Relaxed structures: NbMoCN

In NbMoCN, one Mo atom in 8 was replaced by Ti, Mn or Sb. All runs used one cell of 32 atoms, in which the atoms and the lattice relaxed.

NbMoCN (P-6m2), relaxed in r2SCAN:
{"group": "P-6m2", "cell": {"a": 2.938, "c": 11.479}, "sites": [["C", "1c", "1/3", "2/3", 0], ["C", "1d", "1/3", "2/3", 0.5], ["Mo", "2i", "2/3", "1/3", 0.1215], ["N", "2g", 0, 0, 0.2446], ["Nb", "2i", "2/3", "1/3", 0.3738]]}

NbMoCN (P-6m2), relaxed in PBEsol:
{"group": "P-6m2", "cell": {"a": 2.912, "c": 11.449}, "sites": [["C", "1c", "1/3", "2/3", 0], ["C", "1d", "1/3", "2/3", 0.5], ["Mo", "2i", "2/3", "1/3", 0.1218], ["N", "2g", 0, 0, 0.2441], ["Nb", "2i", "2/3", "1/3", 0.3735]]}

NbMoCN (P-6m2), relaxed in HSE06:
{"group": "P-6m2", "cell": {"a": 2.914, "c": 11.424}, "sites": [["C", "1c", "1/3", "2/3", 0], ["C", "1d", "1/3", "2/3", 0.5], ["Mo", "2i", "2/3", "1/3", 0.1217], ["N", "2g", 0, 0, 0.2443], ["Nb", "2i", "2/3", "1/3", 0.3737]]}

Ti substituting for Mo in NbMoCN (P-6m2), 1 in 8, relaxed in r2SCAN:
{"group": "P3m1", "cell": {"a": 5.913, "c": 11.385}, "sites": [["C", "1b", "1/3", "2/3", 0.4986], ["C", "1b", "1/3", "2/3", 0.9947], ["C", "3d", 0.3326, 0.1663, 0.5009], ["C", "3d", 0.333, 0.1665, 0.0004], ["Mo", "1a", 0, 0, 0.1185], ["Mo", "3d", 0.0215, 0.5108, 0.1215], ["Mo", "3d", 0.5103, 0.0206, 0.8793], ["N", "1c", "2/3", "1/3", 0.2441], ["N", "1c", "2/3", "1/3", 0.7504], ["N", "3d", 0.1661, 0.3321, 0.7582], ["N", "3d", 0.1663, 0.3325, 0.2448], ["Nb", "1a", 0, 0, 0.3738], ["Nb", "1a", 0, 0, 0.6283], ["Nb", "3d", 0.0059, 0.503, 0.627], ["Nb", "3d", 0.5021, 0.0041, 0.3738], ["Ti", "1a", 0, 0, 0.8738]]}

Ti substituting for Mo in NbMoCN (P-6m2), 1 in 8, relaxed in PBEsol:
{"group": "P3m1", "cell": {"a": 5.838, "c": 11.405}, "sites": [["C", "1b", "1/3", "2/3", 0.4995], ["C", "1b", "1/3", "2/3", 0.9996], ["C", "3d", 0.3327, 0.1663, 0.5006], ["C", "3d", 0.3346, 0.1673, 0.9995], ["Mo", "1a", 0, 0, 0.1198], ["Mo", "3d", 0.0052, 0.5026, 0.1218], ["Mo", "3d", 0.502, 0.004, 0.8782], ["N", "1c", "2/3", "1/3", 0.2443], ["N", "1c", "2/3", "1/3", 0.7547], ["N", "3d", 0.1666, 0.3331, 0.7572], ["N", "3d", 0.1666, 0.3332, 0.244], ["Nb", "1a", 0, 0, 0.3733], ["Nb", "1a", 0, 0, 0.6282], ["Nb", "3d", 0.0014, 0.5007, 0.627], ["Nb", "3d", 0.5005, 0.001, 0.3736], ["Ti", "1a", 0, 0, 0.8746]]}

Ti substituting for Mo in NbMoCN (P-6m2), 1 in 8, relaxed in HSE06:
{"group": "P3m1", "cell": {"a": 5.859, "c": 11.351}, "sites": [["C", "1b", "1/3", "2/3", 0.4989], ["C", "1b", "1/3", "2/3", 0.9967], ["C", "3d", 0.3323, 0.1661, 0.5008], ["C", "3d", 0.3337, 0.1668, 0.9994], ["Mo", "1a", 0, 0, 0.1194], ["Mo", "3d", 0.0183, 0.5091, 0.1221], ["Mo", "3d", 0.509, 0.018, 0.8792], ["N", "1c", "2/3", "1/3", 0.2448], ["N", "1c", "2/3", "1/3", 0.7516], ["N", "3d", 0.1663, 0.3326, 0.244], ["N", "3d", 0.1663, 0.3326, 0.7578], ["Nb", "1a", 0, 0, 0.3739], ["Nb", "1a", 0, 0, 0.6282], ["Nb", "3d", 0.0053, 0.5026, 0.627], ["Nb", "3d", 0.5016, 0.0032, 0.374], ["Ti", "1a", 0, 0, 0.8737]]}

Mn substituting for Mo in NbMoCN (P-6m2), 1 in 8, relaxed in r2SCAN:
{"group": "P3m1", "cell": {"a": 5.892, "c": 11.338}, "sites": [["C", "1b", "1/3", "2/3", 0.4993], ["C", "1b", "1/3", "2/3", 0.9931], ["C", "3d", 0.3268, 0.1634, 0.9975], ["C", "3d", 0.3325, 0.1663, 0.5017], ["Mn", "1a", 0, 0, 0.8808], ["Mo", "1a", 0, 0, 0.1174], ["Mo", "3d", 0.022, 0.511, 0.1197], ["Mo", "3d", 0.5104, 0.0208, 0.8787], ["N", "1c", "2/3", "1/3", 0.2427], ["N", "1c", "2/3", "1/3", 0.7511], ["N", "3d", 0.1649, 0.3299, 0.7593], ["N", "3d", 0.1657, 0.3313, 0.2443], ["Nb", "1a", 0, 0, 0.3749], ["Nb", "1a", 0, 0, 0.6337], ["Nb", "3d", 0.0059, 0.5029, 0.6275], ["Nb", "3d", 0.5019, 0.0039, 0.3736]]}

Mn substituting for Mo in NbMoCN (P-6m2), 1 in 8, relaxed in PBEsol:
{"group": "P3m1", "cell": {"a": 5.813, "c": 11.368}, "sites": [["C", "1b", "1/3", "2/3", 0.5004], ["C", "1b", "1/3", "2/3", 0.9981], ["C", "3d", 0.3259, 0.1629, 0.996], ["C", "3d", 0.3323, 0.1661, 0.5014], ["Mn", "1a", 0, 0, 0.8833], ["Mo", "1a", 0, 0, 0.1195], ["Mo", "3d", 0.001, 0.5005, 0.1201], ["Mo", "3d", 0.5016, 0.0032, 0.8777], ["N", "1c", "2/3", "1/3", 0.2432], ["N", "1c", "2/3", "1/3", 0.7559], ["N", "3d", 0.1657, 0.3314, 0.7584], ["N", "3d", 0.1665, 0.3329, 0.2429], ["Nb", "1a", 0, 0, 0.3743], ["Nb", "1a", 0, 0, 0.6327], ["Nb", "3d", 0.0018, 0.5009, 0.6276], ["Nb", "3d", 0.5, 0, 0.3736]]}

Mn substituting for Mo in NbMoCN (P-6m2), 1 in 8, relaxed in HSE06:
{"group": "P3m1", "cell": {"a": 5.856, "c": 11.272}, "sites": [["C", "1b", "1/3", "2/3", 0.4996], ["C", "1b", "1/3", "2/3", 0.9939], ["C", "3d", 0.3281, 0.164, 0.9979], ["C", "3d", 0.3325, 0.1662, 0.5014], ["Mn", "1a", 0, 0, 0.8784], ["Mo", "1a", 0, 0, 0.1169], ["Mo", "3d", 0.0236, 0.5118, 0.1199], ["Mo", "3d", 0.512, 0.024, 0.8788], ["N", "1c", "2/3", "1/3", 0.2444], ["N", "1c", "2/3", "1/3", 0.7508], ["N", "3d", 0.1651, 0.3303, 0.7593], ["N", "3d", 0.1657, 0.3315, 0.2438], ["Nb", "1a", 0, 0, 0.3745], ["Nb", "1a", 0, 0, 0.6338], ["Nb", "3d", 0.0064, 0.5032, 0.6277], ["Nb", "3d", 0.5017, 0.0035, 0.3737]]}

Sb substituting for Mo in NbMoCN (P-6m2), 1 in 8, relaxed in r2SCAN:
{"group": "P3m1", "cell": {"a": 5.985, "c": 11.403}, "sites": [["C", "1b", "1/3", "2/3", 0.4985], ["C", "1b", "1/3", "2/3", 0.9894], ["C", "3d", 0.3321, 0.166, 0.4995], ["C", "3d", 0.3457, 0.1728, 0.0087], ["Mo", "1a", 0, 0, 0.1281], ["Mo", "3d", 0.0333, 0.5167, 0.1224], ["Mo", "3d", 0.5159, 0.0318, 0.8812], ["N", "1c", "2/3", "1/3", 0.2447], ["N", "1c", "2/3", "1/3", 0.7467], ["N", "3d", 0.1668, 0.3337, 0.2465], ["N", "3d", 0.1726, 0.3453, 0.7448], ["Nb", "1a", 0, 0, 0.3743], ["Nb", "1a", 0, 0, 0.6242], ["Nb", "3d", 0.0039, 0.502, 0.6263], ["Nb", "3d", 0.5048, 0.0095, 0.3742], ["Sb", "1a", 0, 0, 0.8835]]}

Sb substituting for Mo in NbMoCN (P-6m2), 1 in 8, relaxed in PBEsol:
{"group": "P3m1", "cell": {"a": 5.897, "c": 11.442}, "sites": [["C", "1b", "1/3", "2/3", 0.4992], ["C", "1b", "1/3", "2/3", 0.995], ["C", "3d", 0.3323, 0.1661, 0.4992], ["C", "3d", 0.3501, 0.175, 0.0079], ["Mo", "1a", 0, 0, 0.1279], ["Mo", "3d", 0.0196, 0.5098, 0.1225], ["Mo", "3d", 0.5081, 0.0162, 0.879], ["N", "1c", "2/3", "1/3", 0.2451], ["N", "1c", "2/3", "1/3", 0.7511], ["N", "3d", 0.1664, 0.3327, 0.2461], ["N", "3d", 0.174, 0.348, 0.746], ["Nb", "1a", 0, 0, 0.3737], ["Nb", "1a", 0, 0, 0.6247], ["Nb", "3d", 0.0006, 0.5003, 0.6258], ["Nb", "3d", 0.5023, 0.0046, 0.3736], ["Sb", "1a", 0, 0, 0.8837]]}

Sb substituting for Mo in NbMoCN (P-6m2), 1 in 8, relaxed in HSE06:
{"group": "P3m1", "cell": {"a": 5.93, "c": 11.342}, "sites": [["C", "1b", "1/3", "2/3", 0.4984], ["C", "1b", "1/3", "2/3", 0.9902], ["C", "3d", 0.3324, 0.1662, 0.4999], ["C", "3d", 0.3437, 0.1719, 0.0062], ["Mo", "1a", 0, 0, 0.1273], ["Mo", "3d", 0.0335, 0.5167, 0.1224], ["Mo", "3d", 0.5159, 0.0318, 0.8812], ["N", "1c", "2/3", "1/3", 0.2437], ["N", "1c", "2/3", "1/3", 0.7473], ["N", "3d", 0.1669, 0.3338, 0.2455], ["N", "3d", 0.1709, 0.3419, 0.7486], ["Nb", "1a", 0, 0, 0.3737], ["Nb", "1a", 0, 0, 0.6243], ["Nb", "3d", 0.0037, 0.5019, 0.6267], ["Nb", "3d", 0.5046, 0.0093, 0.374], ["Sb", "1a", 0, 0, 0.8814]]}
